YZr4Ru5 (P4/mmm)

The starting structure is a calculated one from the Open Quantum Materials Database.

Method
Our DFT code relaxed the cell in r2SCAN, with our DFT code's soft PAW datasets, plane waves to 500 eV, Gaussian smearing of 0.1 eV. A copy was also relaxed with PBEsol (our DFT code) and the machine-learned potential MACE-MPA-0.

Computing times, on virtual CPUs of a shared AMD EPYC server
Method | k-points | One run
r2SCAN (our DFT code) | 9×9×2 | 43 s on 1 CPU
r2SCAN (VASP) | 9×9×2 | not given
PBEsol (our DFT code) | 9×9×2 | 25 s on 1 CPU
r2SCAN+SOC (our DFT code) | 9×9×2 | 47 s on 2 CPUs
HSE06 (our DFT code) | 9×9×2 | 32 s on 6 CPUs
MACE-MPA-0 | n/a | under 1 s on 1 CPU
One run is the wall time to compute the 10-atom cell from scratch, at fixed geometry with those k-points, plus any analysis of its bands, orbitals and charges, which differs between methods.

The density of states is a broadened average over interpolated bands, and can be 20% or more from the value at the Fermi level itself.

Structure
The crystal is tetragonal (P4/mmm). Its primitive cell in JSON:
{"lattice_angstrom": [[3.2812, 0.0, 0.0], [0.0, 3.2812, 0.0], [0.0, 0.0, 16.5183]], "species": ["Y", "Zr", "Zr", "Zr", "Zr", "Ru", "Ru", "Ru", "Ru", "Ru"], "fractional": [[0.0, 0.0, 0.0], [0.0, 0.0, 0.2031], [0.0, 0.0, 0.7969], [0.0, 0.0, 0.4013], [0.0, 0.0, 0.5987], [0.5, 0.5, 0.5], [0.5, 0.5, 0.1128], [0.5, 0.5, 0.8872], [0.5, 0.5, 0.3053], [0.5, 0.5, 0.6947]]}

Stability
At 0 K, PBEsol finds no imaginary vibration at the zone centre.

Properties
Property | r2SCAN | PBEsol | MACE-MPA-0
Formation energy (eV/atom) | −0.672 | −0.582 | −0.597
Volume per atom (Å³) | 17.78 | 17.31 | 18.09
Bulk modulus (GPa) | n/a | 178 | 168
Density of states at E_F (states/eV per atom) | 0.26 | 0.29 | n/a
Shear modulus (GPa) | n/a | 81 | 74
Debye temperature from elasticity (K) | n/a | 381 | 369
Highest phonon at Γ (cm⁻¹) | n/a | 277 | 245

It has no band gap in r2SCAN, and the states at the Fermi level are mainly Ru d and Zr d. It has none in HSE06 either.